Relaxed structures: GaAl3N4

In GaAl3N4, every Al atom was replaced by Sc or In. Each began in the structure of GaAl3N4, and the atoms and the lattice relaxed within its symmetry.

GaAl3N4 (Pmm2), unstable to distortion according to a learned potential, relaxed in PBE (VASP):
{"group": "Pmm2", "cell": {"a": 3.318, "b": 4.341, "c": 5.748}, "sites": [["Al", "1a", 0, 0, 0.3319], ["Al", "1c", 0.5, 0, 0.835], ["Al", "1d", 0.5, 0.5, 0.168], ["Ga", "1b", 0, 0.5, 0.6652], ["N", "1a", 0, 0, 0.6657], ["N", "1b", 0, 0.5, 0.3255], ["N", "1c", 0.5, 0, 0.1679], ["N", "1d", 0.5, 0.5, 0.8408]]}

GaSc3N4 (Pmm2), relaxed in PBE (VASP):
{"group": "Pmm2", "cell": {"a": 3.627, "b": 4.52, "c": 6.373}, "sites": [["Ga", "1b", 0, 0.5, 0.6628], ["N", "1a", 0, 0, 0.6668], ["N", "1b", 0, 0.5, 0.3442], ["N", "1c", 0.5, 0, 0.166], ["N", "1d", 0.5, 0.5, 0.8243], ["Sc", "1a", 0, 0, 0.3415], ["Sc", "1c", 0.5, 0, 0.828], ["Sc", "1d", 0.5, 0.5, 0.1664]]}

GaIn3N4 (Pmm2), unstable to distortion according to a learned potential, relaxed in PBE (VASP):
{"group": "Pmm2", "cell": {"a": 3.669, "b": 4.92, "c": 6.394}, "sites": [["Ga", "1b", 0, 0.5, 0.6645], ["In", "1a", 0, 0, 0.3393], ["In", "1c", 0.5, 0, 0.829], ["In", "1d", 0.5, 0.5, 0.1659], ["N", "1a", 0, 0, 0.6687], ["N", "1b", 0, 0.5, 0.3539], ["N", "1c", 0.5, 0, 0.1646], ["N", "1d", 0.5, 0.5, 0.8141]]}
